Orthorhombic HfZr2AlN4 from first principles

This crystal was built from HfZr2TiN4 (Pmm2; itself made from HfN by substitution) by replacing Ti by V, then replacing V by Al.

Method
Structure relaxed by r2SCAN in the program VASP. Relaxed separately: the machine-learned potential SevenNet-l3i5.

Computing times, on virtual CPUs of a shared Intel Xeon server
Method | k-points | One run
r2SCAN (VASP) | 11×8×6 | 2.7 min on 2 CPUs
MS2 (VASP) | 11×8×6 | 9.8 min on 1 CPU
SevenNet-l3i5 | n/a | under 1 s on 1 CPU
One run is the wall time to compute the 8-atom cell from scratch, at fixed geometry with those k-points, plus any analysis of its bands, orbitals and charges, which differs between methods.

The density of states is a broadened average over interpolated bands, and can be 20% or more from the value at the Fermi level itself.

Structure
The crystal is orthorhombic (Pmm2). Its primitive cell in extended XYZ format, in Å:
8
Lattice="3.1045 0 0 0 -4.4776 0 0 0 -6.409" pbc="T T T"
N 0 -2.239 -3.243
N 0 -2.239 -6.342
N 1.552 0 -4.599
N 1.552 0 -1.846
Al 0 0 -3.208
Zr 0 0 -0.02
Zr 1.552 -2.239 -1.581
Hf 1.552 -2.239 -4.798

Properties
Formation energy (eV/atom): r2SCAN gives −1.739, SevenNet-l3i5 gives −1.470
Volume per atom (Å³): r2SCAN gives 11.14, SevenNet-l3i5 gives 11.38
Density of states at E_F (states/eV per atom): r2SCAN gives 0.24

It has no band gap in r2SCAN, and the states at the Fermi level are mainly Zr d.

Stability
At 0 K, SevenNet-l3i5 finds it unstable, with imaginary vibration at the zone centre (down to 227i cm⁻¹).